Trigonal Zn7Se6Te from first principles

This crystal was built from Cd7Se6Te (R3m; itself made from CdSe by substitution) by replacing Cd by Zn.

Method
r2SCAN: meta-GGA DFT (VASP), gave the structure
HSE06: hybrid DFT (VASP), at the r2SCAN geometry
PBEsol: plane-wave DFT (VASP), relaxed for itself

Computing times, on virtual CPUs of a shared AMD EPYC server
Method | k-points | One run
r2SCAN (VASP) | 7×7×7 | 7.5 min on 16 CPUs
PBEsol (VASP) | 7×7×7 | 3.4 min on 8 CPUs
SCAN+rVV10 (VASP) | 7×7×7 | 12 min on 12 CPUs
HSE06 (VASP) | 4×4×4 | 47 min on 16 CPUs
One run is the wall time to compute the 14-atom cell from scratch, at fixed geometry with those k-points, plus any analysis of its bands, orbitals and charges, which differs between methods.

Spin-orbit coupling is left out of the properties listed below, though the crystal holds Te.

Properties
Property | r2SCAN | HSE06 | PBEsol
Band gap (eV) | 0.94 | 1.43 | 0.38
Formation energy (eV/atom) | −0.792 | n/a | −0.614
Volume per atom (Å³) | 23.53 | n/a | 23.18
Harmonic-mean electron mass (m_e) | 0.122 | n/a | 0.083
Harmonic-mean hole mass (m_e) | 0.33 | n/a | 0.26

In r2SCAN the gap is direct; the valence edge is mainly Te p; the conduction edge is mainly Zn s and Se s.

Stability
At 0 K, the machine-learned potential MACE-MPA-0 finds no imaginary vibration in a supercell of 56 atoms.

Structure
The crystal is trigonal (R3m). Its primitive cell in extended XYZ format, in Å:
14
Lattice="2.0266 3.5101 0 -2.0266 3.5101 0 0 -2.3401 23.1553" pbc="T T T"
Se 0 0 22.485
Se 0 4.68 15.562
Se 0 0 12.314
Se 0 2.34 9.068
Se 0 4.68 5.822
Se 0 0 2.577
Zn 0 0 0.122
Zn 0 0 20.045
Zn 0 2.34 16.36
Zn 0 4.68 13.107
Zn 0 0 9.859
Zn 0 2.34 6.614
Zn 0 4.68 3.367
Te 0 2.34 18.997